Relaxed structures: HfZrO4

A uniaxial stress strained HfZrO4 along [100]. Positive strain is tensile. Indices refer to the conventional cell of the ordered crystal (Cmmm). On the tetragonal axes of the simpler crystal in which Zr and Hf aren't told apart, [100] is of the type <110>. The atoms and the rest of the lattice relaxed, so that the only stress is the imposed one.

HfZrO4 (Cmmm), +1% uniaxial strain along [100], relaxed in PBEsol (VASP):
{"group": "Cmmm", "cell": {"a": 6.846, "b": 6.896, "c": 3.209}, "sites": [["Hf", "2b", 0, 0.5, 0], ["O", "4h", 0.1931, 0.5, 0.5], ["O", "4i", 0, 0.1966, 0], ["Zr", "2d", 0, 0, 0.5]]}

HfZrO4 (Cmmm), +2% uniaxial strain along [100], relaxed in PBEsol (VASP):
{"group": "Cmmm", "cell": {"a": 6.851, "b": 6.964, "c": 3.199}, "sites": [["Hf", "2b", 0, 0.5, 0], ["O", "4h", 0.1931, 0.5, 0.5], ["O", "4i", 0, 0.1968, 0], ["Zr", "2d", 0, 0, 0.5]]}

HfZrO4 (Cmmm), +3% uniaxial strain along [100], relaxed in PBEsol (VASP):
{"group": "Cmmm", "cell": {"a": 6.855, "b": 7.032, "c": 3.19}, "sites": [["Hf", "2b", 0, 0.5, 0], ["O", "4h", 0.193, 0.5, 0.5], ["O", "4i", 0, 0.1969, 0], ["Zr", "2d", 0, 0, 0.5]]}

HfZrO4 (Cmmm), +3% uniaxial strain along [100], other dimensions held, relaxed in PBEsol (VASP):
{"group": "Cmmm", "cell": {"a": 6.842, "b": 7.032, "c": 3.22}, "sites": [["Hf", "2b", 0, 0.5, 0], ["O", "4h", 0.1924, 0.5, 0.5], ["O", "4i", 0, 0.1964, 0], ["Zr", "2d", 0, 0, 0.5]]}
